Relaxed structures: Si5GeSn4

In Si5GeSn4, one Si atom in 15 (site 5 of 5) was replaced by Ga or Pb. All runs used one cell of 30 atoms, in which the atoms and the lattice relaxed.

Si5GeSn4 (C2), relaxed in r2SCAN:
{"group": "C2", "cell": {"a": 5.91, "b": 29.732, "c": 4.176, "beta": 134.95}, "sites": [["Ge", "2b", 0, 0.1521, 0.5], ["Si", "2a", 0, 0.2989, 0], ["Si", "2a", 0, 0.5047, 0], ["Si", "2a", 0, 0.6961, 0], ["Si", "2a", 0, 0.9016, 0], ["Si", "2b", 0, 0.547, 0.5], ["Sn", "2a", 0, 0.0986, 0], ["Sn", "2b", 0, 0.3503, 0.5], ["Sn", "2b", 0, 0.7477, 0.5], ["Sn", "2b", 0, 0.9529, 0.5]]}

Si5GeSn4 (C2), relaxed in PBEsol:
{"group": "C2", "cell": {"a": 5.893, "b": 29.632, "c": 4.163, "beta": 134.93}, "sites": [["Ge", "2b", 0, 0.1521, 0.5], ["Si", "2a", 0, 0.2989, 0], ["Si", "2a", 0, 0.5048, 0], ["Si", "2a", 0, 0.696, 0], ["Si", "2a", 0, 0.9017, 0], ["Si", "2b", 0, 0.5469, 0.5], ["Sn", "2a", 0, 0.0984, 0], ["Sn", "2b", 0, 0.3504, 0.5], ["Sn", "2b", 0, 0.7477, 0.5], ["Sn", "2b", 0, 0.9531, 0.5]]}

Si5GeSn4 (C2), relaxed in HISS:
{"group": "C2", "cell": {"a": 5.872, "b": 29.53, "c": 4.15, "beta": 134.95}, "sites": [["Ge", "2b", 0, 0.848, 0.5], ["Si", "2a", 0, 0.0984, 0], ["Si", "2a", 0, 0.3038, 0], ["Si", "2a", 0, 0.4955, 0], ["Si", "2a", 0, 0.701, 0], ["Si", "2b", 0, 0.4529, 0.5], ["Sn", "2a", 0, 0.9014, 0], ["Sn", "2b", 0, 0.0472, 0.5], ["Sn", "2b", 0, 0.2522, 0.5], ["Sn", "2b", 0, 0.6497, 0.5]]}

Si5GeSn4 (C2), relaxed in HSE06:
{"group": "C2", "cell": {"a": 5.904, "b": 29.694, "c": 4.172, "beta": 134.95}, "sites": [["Ge", "2a", 0, 0.8479, 0], ["Si", "2a", 0, 0.453, 0], ["Si", "2b", 0, 0.0984, 0.5], ["Si", "2b", 0, 0.3038, 0.5], ["Si", "2b", 0, 0.4954, 0.5], ["Si", "2b", 0, 0.701, 0.5], ["Sn", "2a", 0, 0.0471, 0], ["Sn", "2a", 0, 0.2522, 0], ["Sn", "2a", 0, 0.6496, 0], ["Sn", "2b", 0, 0.9015, 0.5]]}

Ga substituting for Si (site 5 of 5) in Si5GeSn4 (C2), 1 in 15, relaxed in r2SCAN:
30
Lattice="-4.1714 -4.1932 0 -4.1598 8.3749 0 2.0857 2.0966 -14.9255" pbc="T T T"
Si -4.156 4.204 -14.771
Si -4.167 8.357 -14.771
Ga 0.004 4.189 -14.732
Si -0.004 2.043 -13.528
Si -4.16 2.143 -13.528
Si -4.162 6.28 -13.534
Sn -2.082 2.093 -11.974
Sn -6.255 6.257 -11.979
Sn -2.068 6.303 -11.979
Ge -2.097 -0.009 -10.39
Ge -2.067 4.194 -10.39
Ge -2.076 8.377 -10.363
Si -4.168 -0.004 -9.073
Si -0.011 0.003 -9.075
Si -4.153 4.183 -9.075
Sn -4.158 2.088 -7.534
Sn -0.006 2.098 -7.534
Sn -4.162 6.28 -7.535
Si -2.09 -2.093 -6.008
Si -2.082 2.093 -5.999
Si -2.074 6.279 -6.008
Sn -2.079 0 -4.473
Sn -6.247 4.184 -4.487
Sn -2.084 4.185 -4.473
Si -4.168 -0.004 -2.939
Si -4.175 4.182 -2.932
Si -4.148 8.379 -2.932
Sn -4.178 -2.094 -1.423
Sn -4.157 2.087 -1.423
Sn -4.162 6.28 -1.41

Ga substituting for Si (site 5 of 5) in Si5GeSn4 (C2), 1 in 15, relaxed in PBEsol:
30
Lattice="-4.1571 -4.1794 0 -4.151 8.3527 0 2.0785 2.0897 -14.8767" pbc="T T T"
Si -4.145 4.195 -14.724
Ga 0.002 4.177 -14.679
Si -4.159 8.333 -14.724
Si -0.005 2.036 -13.488
Si -4.148 2.139 -13.488
Si -4.152 6.264 -13.493
Sn -2.077 2.088 -11.938
Sn -6.239 6.24 -11.944
Sn -2.065 6.288 -11.944
Ge -2.091 -0.009 -10.358
Ge -2.062 4.185 -10.358
Ge -2.073 8.354 -10.327
Si -4.155 -0.002 -9.044
Si -0.012 0.003 -9.046
Si -4.141 4.173 -9.046
Sn -4.144 2.083 -7.51
Sn -0.009 2.092 -7.51
Sn -4.152 6.264 -7.511
Si -2.083 -2.086 -5.988
Si -2.077 2.088 -5.977
Si -2.07 6.261 -5.988
Sn -2.073 0 -4.455
Sn -6.231 4.174 -4.472
Sn -2.08 4.175 -4.455
Si -4.155 -0.002 -2.927
Si -4.165 4.172 -2.92
Si -4.139 8.356 -2.92
Sn -4.167 -2.087 -1.415
Sn -4.143 2.083 -1.415
Sn -4.152 6.264 -1.402

Ga substituting for Si (site 5 of 5) in Si5GeSn4 (C2), 1 in 15, relaxed in HSE06:
30
Lattice="-4.1602 -4.1901 0 -4.1557 8.3756 0 2.0801 2.095 -14.9253" pbc="T T T"
Si -4.148 4.208 -14.77
Si -4.165 8.355 -14.77
Ga 0.002 4.189 -14.729
Si -0.005 2.036 -13.524
Si -4.152 2.151 -13.524
Si -4.156 6.281 -13.533
Sn -2.079 2.094 -11.968
Sn -6.245 6.257 -11.974
Sn -2.068 6.305 -11.974
Ge -2.093 -0.008 -10.389
Ge -2.064 4.196 -10.389
Ge -2.076 8.376 -10.359
Si -4.159 -0.002 -9.066
Si -0.011 0.003 -9.067
Si -4.146 4.184 -9.067
Sn -4.15 2.089 -7.533
Sn -0.007 2.098 -7.533
Sn -4.156 6.281 -7.534
Si -2.084 -2.091 -6.007
Si -2.079 2.094 -5.998
Si -2.073 6.278 -6.007
Sn -2.074 0.001 -4.478
Sn -6.237 4.186 -4.493
Sn -2.084 4.186 -4.478
Si -4.159 -0.002 -2.945
Si -4.17 4.185 -2.936
Si -4.143 8.377 -2.936
Sn -4.164 -2.092 -1.436
Sn -4.154 2.089 -1.436
Sn -4.156 6.281 -1.414

Pb substituting for Si (site 5 of 5) in Si5GeSn4 (C2), 1 in 15, relaxed in r2SCAN:
30
Lattice="-4.2134 -4.2189 0 -4.213 8.4374 0 2.1067 2.1095 -14.9566" pbc="T T T"
Pb 0 4.219 -14.812
Si -4.234 4.273 -14.812
Si -4.192 8.383 -14.812
Si -4.213 6.328 -13.548
Si -0.002 1.909 -13.431
Si -4.211 2.309 -13.431
Sn -6.298 6.289 -11.964
Sn -2.129 6.367 -11.964
Sn -2.107 2.109 -11.931
Ge -2.131 -0.019 -10.386
Ge -2.083 4.238 -10.386
Ge -2.106 8.438 -10.343
Si -4.213 0 -9.069
Si -0.016 0.006 -9.069
Si -4.197 4.213 -9.069
Sn -4.202 2.101 -7.549
Sn -0.011 2.118 -7.549
Sn -4.213 6.328 -7.546
Si -2.116 -2.099 -6.033
Si -2.107 2.109 -6.032
Si -2.097 6.318 -6.033
Sn -2.09 0.016 -4.51
Sn -6.32 4.219 -4.533
Sn -2.124 4.202 -4.51
Si -4.213 0 -3.022
Si -4.238 4.25 -2.984
Si -4.189 8.406 -2.984
Sn -4.059 -2.112 -1.537
Sn -4.368 2.112 -1.537
Sn -4.213 6.328 -1.399

Pb substituting for Si (site 5 of 5) in Si5GeSn4 (C2), 1 in 15, relaxed in PBEsol:
30
Lattice="-4.2 -4.208 0 -4.1992 8.4153 0 2.1 2.104 -14.9099" pbc="T T T"
Pb 0 4.208 -14.757
Si -4.217 4.263 -14.764
Si -4.181 8.36 -14.764
Si -4.199 6.311 -13.509
Si -0.003 1.902 -13.389
Si -4.197 2.306 -13.389
Sn -2.1 2.104 -11.892
Sn -6.275 6.27 -11.927
Sn -2.124 6.353 -11.927
Ge -2.124 -0.022 -10.353
Ge -2.076 4.229 -10.353
Ge -2.099 8.415 -10.307
Si -4.2 0 -9.042
Si -0.018 0.006 -9.042
Si -4.181 4.201 -9.042
Sn -4.186 2.095 -7.528
Sn -0.013 2.113 -7.528
Sn -4.199 6.311 -7.524
Si -2.111 -2.094 -6.015
Si -2.1 2.104 -6.011
Si -2.089 6.301 -6.015
Sn -2.081 0.015 -4.496
Sn -6.299 4.207 -4.521
Sn -2.118 4.193 -4.496
Si -4.2 0 -3.013
Si -4.224 4.243 -2.973
Si -4.174 8.38 -2.973
Sn -4.046 -2.107 -1.534
Sn -4.353 2.107 -1.534
Sn -4.199 6.311 -1.391

Pb substituting for Si (site 5 of 5) in Si5GeSn4 (C2), 1 in 15, relaxed in HISS:
30
Lattice="-4.186 -4.1911 0 -4.1825 8.3788 0 2.093 2.0956 -14.8514" pbc="T T T"
Si -4.205 4.238 -14.711
Pb 0.001 4.19 -14.715
Si -4.161 8.329 -14.711
Si -4.183 6.284 -13.448
Si -0.002 1.912 -13.339
Si -4.182 2.276 -13.339
Sn -6.255 6.248 -11.88
Sn -2.111 6.319 -11.88
Sn -2.092 2.094 -11.849
Ge -2.114 -0.018 -10.315
Ge -2.07 4.207 -10.315
Ge -2.09 8.379 -10.278
Si -4.185 -0.001 -9.004
Si -0.014 0.006 -9.003
Si -4.17 4.183 -9.003
Sn -4.174 2.086 -7.494
Sn -0.009 2.103 -7.494
Sn -4.183 6.284 -7.491
Si -2.101 -2.085 -5.988
Si -2.092 2.094 -5.988
Si -2.082 6.274 -5.988
Sn -2.076 0.016 -4.476
Sn -6.276 4.188 -4.499
Sn -2.107 4.173 -4.476
Si -4.185 -0.001 -2.998
Si -4.207 4.218 -2.962
Si -4.159 8.349 -2.962
Sn -4.035 -2.098 -1.523
Sn -4.334 2.096 -1.523
Sn -4.183 6.284 -1.392

Pb substituting for Si (site 5 of 5) in Si5GeSn4 (C2), 1 in 15, relaxed in HSE06:
30
Lattice="-4.2092 -4.2141 0 -4.2061 8.4251 0 2.1046 2.107 -14.9389" pbc="T T T"
Pb 0.001 4.213 -14.798
Si -4.228 4.264 -14.798
Si -4.185 8.373 -14.798
Si -4.207 6.319 -13.532
Si -0.002 1.915 -13.418
Si -4.205 2.297 -13.418
Sn -6.289 6.28 -11.953
Sn -2.124 6.357 -11.953
Sn -2.104 2.106 -11.92
Ge -2.127 -0.019 -10.375
Ge -2.08 4.231 -10.375
Ge -2.102 8.426 -10.335
Si -4.208 -0.001 -9.055
Si -0.016 0.006 -9.055
Si -4.192 4.206 -9.055
Sn -4.197 2.098 -7.537
Sn -0.01 2.114 -7.537
Sn -4.207 6.319 -7.534
Si -2.113 -2.097 -6.023
Si -2.104 2.106 -6.023
Si -2.094 6.309 -6.023
Sn -2.087 0.015 -4.503
Sn -6.311 4.211 -4.525
Sn -2.12 4.197 -4.503
Si -4.208 -0.001 -3.017
Si -4.231 4.243 -2.98
Si -4.182 8.394 -2.98
Sn -4.057 -2.11 -1.534
Sn -4.359 2.108 -1.534
Sn -4.207 6.319 -1.399
